Relaxed structures: MgVCrO4

In MgVCrO4, one V atom in 4 was replaced by P or Pb. All runs used one cell of 28 atoms, in which the atoms and the lattice relaxed.

P substituting for V in MgVCrO4 (Imma), 1 in 4, spin-polarized, relaxed in PBEsol (VASP):
{"group": "P2/m", "cell": {"a": 5.916, "b": 5.979, "c": 7.927, "beta": 91.26}, "sites": [["Cr", "4o", 0.2544, 0.2515, 0.7516], ["Mg", "2m", 0.2537, 0, 0.3724], ["Mg", "2n", 0.2372, 0.5, 0.1158], ["O", "2m", 0.0195, 0, 0.7816], ["O", "2m", 0.4665, 0, 0.7468], ["O", "2n", 0.0348, 0.5, 0.7566], ["O", "2n", 0.4745, 0.5, 0.7626], ["O", "4o", 0.2122, 0.2006, 0.005], ["O", "4o", 0.2468, 0.2698, 0.5052], ["P", "1a", 0, 0, 0], ["V", "1d", 0.5, 0, 0], ["V", "1f", 0, 0.5, 0.5], ["V", "1h", 0.5, 0.5, 0.5]]}

Pb substituting for V in MgVCrO4 (Imma), 1 in 4, spin-polarized, relaxed in PBEsol (VASP):
{"group": "P2/m", "cell": {"a": 6.074, "b": 5.972, "c": 8.367, "beta": 92.67}, "sites": [["Cr", "4o", 0.2686, 0.2519, 0.7395], ["Mg", "2m", 0.241, 0, 0.3824], ["Mg", "2n", 0.2476, 0.5, 0.1232], ["O", "2m", 0.0593, 0, 0.7205], ["O", "2m", 0.493, 0, 0.7522], ["O", "2n", 0.0362, 0.5, 0.7428], ["O", "2n", 0.4853, 0.5, 0.7368], ["O", "4o", 0.255, 0.28, 0.5028], ["O", "4o", 0.2881, 0.246, 0.975], ["Pb", "1a", 0, 0, 0], ["V", "1d", 0.5, 0, 0], ["V", "1f", 0, 0.5, 0.5], ["V", "1h", 0.5, 0.5, 0.5]]}
